Tetragonal La2Zn2CrO7 from first principles

The starting structure is that of Be2Nd2SiO7 (P-421m), with Si replaced by Cr, Be replaced by Zn, and Nd replaced by La.

VASP relaxed the atoms and the lattice in PBE+U, with PBE PAW potentials (O, Cr_pv, Zn, La), a 520 eV cutoff, Gaussian smearing of 0.05 eV, U = 3.7 eV on Cr d and 3×3×4 k-points along the computed cell's own vectors. r2SCAN was run once at that geometry, with no U, from the same starting spins. Its potential for Cr has the 3p shell in the core. The spins are collinear and spin–orbit coupling is left out, so no moment has an orbital part. An atom's moment is the part within a sphere round it, so the atoms' moments needn't add up to the cell's. In a test, such moments on V to Ni lay typically 0.2 to 0.4 μB from measured ordered moments. In a test, a search of spin orders like the one below ended with antiparallel spins for three in four known antiferromagnets, and with parallel ones for seven in eight ferromagnets.

Computing times, on virtual CPUs of a shared server
Method | k-points | Work | Runs | Total CPU time
PBE+U (VASP) | 3×3×4 | 1 cell of 24 atoms, relaxed | 3 | 64 min
r2SCAN (VASP) | 3×3×4 | 1 cell of 24 atoms, fixed geometry | 1 | 74 min
A total includes any relaxation, mostly from another method's geometry, and further runs for band edges, spin states, other properties or references, whose cells and meshes can differ.

The PBE+U formation energy is against the pure elements, each relaxed by the same method but with no U on Cr. It includes the fitted corrections of Wang et al. (2021) that the Materials Project uses: −0.687 eV for each O and −1.999 eV for each Cr. In a test on known compounds, such values lay typically 0.05 eV per atom from measured enthalpies, and over 0.18 in one case of ten. It doesn't show whether the crystal is stable against other compounds.

The crystal is tetragonal (P-421m). Its 24-atom cell in extended XYZ format, in Å:
24
Lattice="8.0375 0 0 0 8.0375 0 0 0 5.4358" pbc="T T T"
O 6.929 2.91 1.822
O 2.91 1.109 3.614
O 1.109 5.128 1.822
O 5.128 6.929 3.614
O 4.019 0 1.176
O 0 4.019 4.26
O 0.745 6.841 4.32
O 1.197 0.745 1.116
O 6.841 7.293 1.116
O 7.293 1.197 4.32
O 4.764 5.215 1.116
O 3.274 2.822 1.116
O 2.822 4.764 4.32
O 5.215 3.274 4.32
Cr 4.019 4.019 0
Cr 0 0 0
Zn 1.133 5.152 5.352
Zn 5.152 6.905 0.084
Zn 6.905 2.886 5.352
Zn 2.886 1.133 0.084
La 6.755 5.302 2.666
La 2.736 6.755 2.77
La 5.302 1.283 2.77
La 1.283 2.736 2.666

Spin moments in μB, in the same order of atoms:
PBE+U: 0.00 0.00 0.00 0.00 0.00 0.00 −0.02 −0.02 −0.02 −0.02 −0.02 −0.02 −0.02 −0.02 1.98 1.98 0.00 0.00 0.00 0.00 0.01 0.01 0.01 0.01
r2SCAN: 0.00 0.00 0.00 0.00 0.00 0.00 0.01 0.01 0.01 0.01 0.01 0.01 0.01 0.01 1.86 1.86 0.01 0.01 0.01 0.01 0.01 0.01 0.01 0.01

Property | Method and value
Net spin moment of the 24-atom cell | PBE+U gives 4.00 μB, r2SCAN gives 4.00 μB
Formation energy | PBE+U gives −2.709 eV/atom
Volume | PBE+U gives 14.63 Å³ per atom

In PBE+U the state given has parallel spins, and a gap at the computed k-points. Its spins started with sizes of 4 μB on Cr. The crystal was first relaxed from a start with parallel spins, and one other pattern of signs was then tried at that geometry. The first state is the one given. The other had antiparallel spins that cancel, and lay within 1 meV per atom of Cr of it, above or below. So small a difference leaves the true order open. The relaxation kept the symmetry of the atoms and their starting spins. Any distortions of under 0.02 Å were then averaged out.